Relaxed structures: Pb2CdSSe2

Films of Pb2CdSSe2 were cut with (100) or (110) faces. Each has the bulk's composition, and bare surfaces. The in-plane lattice was held at the bulk's, and all atoms relaxed.

The (100) surface of Pb2CdSSe2 (I4mm), 8.4 Å film, relaxed in HSE06:
24
Lattice="4.2444 0 0 0 17.6775 0 0 0 19.2868" pbc="T T F"
Se 2.122 11.823 6.025
Pb 2.122 8.951 6.081
Pb 2.122 14.759 6.131
Se 2.122 5.339 6.658
S 2.122 0.424 7.002
Cd 2.122 2.873 7.559
S 0 8.968 7.788
Cd 0 11.739 7.765
Se 0 14.64 7.964
Pb 0 5.855 8.506
Pb 0 0.038 8.726
Se 0 2.978 9.366
Se 2.122 11.817 9.921
Pb 2.122 8.877 10.561
Pb 2.122 14.693 10.781
Se 2.122 5.802 11.323
S 2.122 0.129 11.499
Cd 2.122 2.9 11.522
Cd 0 11.712 11.728
S 0 9.263 12.284
Se 0 14.178 12.628
Pb 0 0.112 13.206
Pb 0 5.92 13.156
Se 0 2.985 13.262

The (100) surface of Pb2CdSSe2 (I4mm), 8.4 Å film, relaxed in PBEsol:
24
Lattice="4.1916 0 0 0 17.481 0 0 0 19.2868" pbc="T T F"
Se 2.096 11.686 6.077
Pb 2.096 8.804 6.187
Pb 2.096 14.652 6.238
Se 2.096 5.308 6.68
S 2.096 0.392 7.02
Cd 2.096 2.843 7.588
Cd 0 11.609 7.809
S 0 8.847 7.918
Se 0 14.471 8.086
Pb 0 5.819 8.554
Pb 0 0.028 8.781
Se 0 2.943 9.382
Se 2.096 11.684 9.904
Pb 2.096 8.769 10.506
Pb 2.096 14.56 10.732
Se 2.096 5.731 11.201
S 2.096 0.106 11.369
Cd 2.096 2.869 11.478
Cd 0 11.584 11.699
S 0 9.133 12.267
Se 0 14.049 12.607
Pb 0 5.912 13.049
Pb 0 0.064 13.1
Se 0 2.946 13.21

The (100) surface of Pb2CdSSe2 (I4mm), 8.4 Å film, relaxed in r2SCAN:
24
Lattice="4.2467 0 0 0 17.7014 0 0 0 19.2868" pbc="T T F"
Se 2.123 11.839 6.038
Pb 2.123 8.969 6.071
Pb 2.123 14.782 6.125
Se 2.123 5.346 6.667
S 2.123 0.418 7.017
Cd 2.123 2.874 7.565
S 0 8.976 7.792
Cd 0 11.759 7.796
Se 0 14.661 7.966
Pb 0 5.879 8.517
Pb 0 0.025 8.753
Se 0 2.978 9.372
Se 2.123 11.829 9.914
Pb 2.123 8.876 10.534
Pb 2.123 14.73 10.769
Se 2.123 5.81 11.321
S 2.123 0.125 11.495
Cd 2.123 2.909 11.491
Cd 0 11.725 11.722
S 0 9.269 12.27
Se 0 14.196 12.619
Pb 0 0.118 13.216
Se 0 2.989 13.249
Pb 0 5.931 13.162

The (110) surface of Pb2CdSSe2 (I4mm), 11.9 Å film, relaxed in HSE06:
24
Lattice="9.3344 -0.0044 0 -1.9272 5.6846 0 0 0 21.8908" pbc="T T F"
Se 5.229 1.773 6.429
Pb 4.545 4.71 6.408
Pb -0.857 2.878 6.487
S 0.331 0.112 6.618
Se 1.837 3.792 6.67
Cd 2.739 0.928 6.892
S -0.839 2.885 9.174
Se 4.516 4.7 9.236
Pb 0.042 0.014 9.345
Pb 5.585 1.893 9.329
Cd 1.755 3.764 9.403
Se 2.819 0.956 9.713
Se 1.855 3.798 12.178
Cd 2.719 0.922 12.487
Pb -0.921 2.857 12.546
Pb 4.621 4.736 12.562
S 0.125 0.042 12.717
Se 5.48 1.858 12.655
Cd 1.775 3.771 14.999
Se 2.801 0.949 15.221
S -0.632 2.955 15.272
Pb 0.107 0.036 15.404
Pb 5.509 1.868 15.483
Se 4.265 4.615 15.462

The (110) surface of Pb2CdSSe2 (I4mm), 11.9 Å film, relaxed in PBEsol:
24
Lattice="9.2294 -0.0007 0 -1.9033 5.614 0 0 0 21.8908" pbc="T T F"
Se 5.198 1.762 6.445
Pb 4.563 4.677 6.495
Pb -0.89 2.828 6.568
S 0.283 0.096 6.66
Se 1.821 3.747 6.704
Cd 2.701 0.916 6.941
S -0.833 2.847 9.277
Se 4.458 4.641 9.335
Pb 0.03 0.01 9.423
Pb 5.542 1.879 9.368
Cd 1.74 3.72 9.412
Se 2.788 0.945 9.721
Se 1.836 3.752 12.17
Cd 2.692 0.913 12.479
Pb -0.921 2.817 12.468
Pb 4.591 4.686 12.523
S 0.118 0.04 12.614
Se 5.409 1.834 12.556
Cd 1.75 3.723 14.949
Se 2.773 0.94 15.186
S -0.669 2.903 15.231
Pb 0.061 0.021 15.323
Pb 5.515 1.87 15.396
Se 4.247 4.569 15.446

The (110) surface of Pb2CdSSe2 (I4mm), 11.9 Å film, relaxed in r2SCAN:
24
Lattice="9.3462 -0.0021 0 -1.9283 5.6877 0 0 0 21.8908" pbc="T T F"
Se 5.237 1.775 6.432
Pb 4.561 4.717 6.405
Pb -0.864 2.878 6.486
S 0.325 0.11 6.626
Se 1.838 3.794 6.666
Cd 2.741 0.929 6.9
S -0.836 2.887 9.184
Se 4.519 4.703 9.241
Pb 5.6 1.898 9.337
Pb 0.038 0.013 9.367
Cd 1.764 3.769 9.406
Se 2.821 0.956 9.711
Se 1.857 3.8 12.179
Cd 2.728 0.925 12.485
Pb -0.926 2.857 12.524
Se 5.483 1.859 12.65
Pb 4.636 4.742 12.553
S 0.128 0.044 12.706
Cd 1.776 3.773 14.991
Se 2.803 0.95 15.225
S -0.64 2.954 15.264
Pb 0.1 0.034 15.405
Pb 5.525 1.873 15.486
Se 4.273 4.619 15.459
